In3AlSb3As (Pm)

This crystal was derived from In3AlP3As (Pm; itself made from InP by substitution) by replacing P by Sb.

PBE: plane-wave DFT (VASP), gave the structure
PET-OMat-S: machine-learned potential, relaxed for itself

Computing times, on virtual CPUs of a shared server
Method | k-points | One run
PBE (VASP) | 4×6×3 | 3.7 min on 1 CPU
SCAN (VASP) | 4×6×3 | 7.6 min on 2 CPUs
PET-OMat-S | n/a | under 1 s on 1 CPU
One run is the wall time to compute the 8-atom cell from scratch, at fixed geometry with those k-points, plus any analysis of its bands, orbitals and charges, which differs between methods.

The crystal is monoclinic (Pm). Its primitive cell in extended XYZ format, in Å:
8
Lattice="7.4444 0 0.0176 0 4.5064 0 0.0186 0 7.8494" pbc="T T T"
Al 3.799 0 6.451
Sb 1.076 0 6.472
Sb 0.928 2.253 2.675
Sb 4.641 0 1.199
As 4.576 2.253 5.37
In 7.283 2.253 5.295
In 3.781 2.253 2.747
In 0.045 0 1.25

Al has 2 As at 2.62 and 2 Sb at 2.72 to 2.74 Å.

Method | Formation energy (eV/atom) | Volume per atom (Å³) | Bulk modulus (GPa)
PBE | −0.131 | 32.92 | n/a
PET-OMat-S | −0.130 | 32.96 | 42

It has no band gap in PBE.

At 0 K, PET-OMat-S finds no imaginary vibration in a supercell of 64 atoms.